Orthorhombic RbTlNiO2 from first principles

The starting structure is that of KNaMnO2 (Cccm), with Mn replaced by Ni, K replaced by Rb, and Na replaced by Tl.

VASP relaxed the atoms and the lattice in PBE+U, with PBE PAW potentials (O, Ni_pv, Rb_sv, Tl_d), a 520 eV cutoff, Gaussian smearing of 0.05 eV, U = 6.2 eV on Ni d and 3×3×4 k-points along the computed cell's own vectors. r2SCAN was run once at that geometry, with no U, from the same starting spins. The spins are collinear and spin–orbit coupling is left out, so no moment has an orbital part. An atom's moment is the part within a sphere round it, so the atoms' moments needn't add up to the cell's. In a test, such moments on V to Ni lay typically 0.2 to 0.4 μB from measured ordered moments. In a test, a search of spin orders like the one below ended with antiparallel spins for three in four known antiferromagnets, and with parallel ones for seven in eight ferromagnets.

Computing times, on virtual CPUs of a shared Intel Xeon server
Method | k-points | Work | Runs | Total CPU time
PBE+U (VASP) | 3×3×4 | 1 cell of 20 atoms, relaxed | 8 | 9.8 h
r2SCAN (VASP) | 3×3×4 | 1 cell of 20 atoms, fixed geometry | 1 | 90 min
A total includes any relaxation, mostly from another method's geometry, and further runs for band edges, spin states, other properties or references, whose cells and meshes can differ.

A machine-learned potential finds that the relaxed structure, once disturbed, distorts and gains about 96 meV per atom or more. In a metal, r2SCAN tends to overstate moments. The PBE+U formation energy is against the pure elements, each relaxed by the same method but with no U on Ni. It includes the fitted corrections of Wang et al. (2021) that the Materials Project uses: −0.687 eV for each O and −2.541 eV for each Ni. In a test on known compounds, such values lay typically 0.05 eV per atom from measured enthalpies, and over 0.18 in one case of ten. It doesn't show whether the crystal is stable against other compounds.

The crystal is orthorhombic, Cccm (No. 66), with a = 10.018 Å, b = 11.393 Å, c = 6.802 Å. These and the sites are of the conventional cell, and the computed one has 20 atoms.

Element | Site | Position | Spin moment in PBE+U (μB) | Spin moment in r2SCAN (μB)
O | 8h | 0, 0.2291, 1/4 | 0.08 | 0.20
O | 8l | 0.2769, 0.1245, 0 | 0.07 | 0.18
Ni | 8l | 0.1044, 0.2339, 0 | 1.78 | 1.65
Rb | 4f | 1/4, 3/4, 0 | 0.00 | 0.00
Rb | 4b | 0, 1/2, 1/4 | 0.00 | 0.00
Tl | 8g | 0.1494, 0, 1/4 | 0.01 | 0.00

Net spin moment of the 20-atom cell: PBE+U gives 8.00 μB, r2SCAN gives 8.45 μB
Formation energy: PBE+U gives −0.919 eV/atom
Volume: PBE+U gives 19.41 Å³ per atom

In PBE+U the state given has parallel spins, and no gap or one of under 0.1 eV. Its spins started with sizes of 3 μB on Ni. The crystal was first relaxed from a start with parallel spins, and two other patterns of signs were then tried at that geometry. The first state is the one given. The nearest other had antiparallel spins that cancel, and lay 25 meV per atom of Ni above it. An order that wasn't tried may lie lower. The relaxation kept the symmetry of the atoms and their starting spins. Any distortions of under 0.02 Å were then averaged out.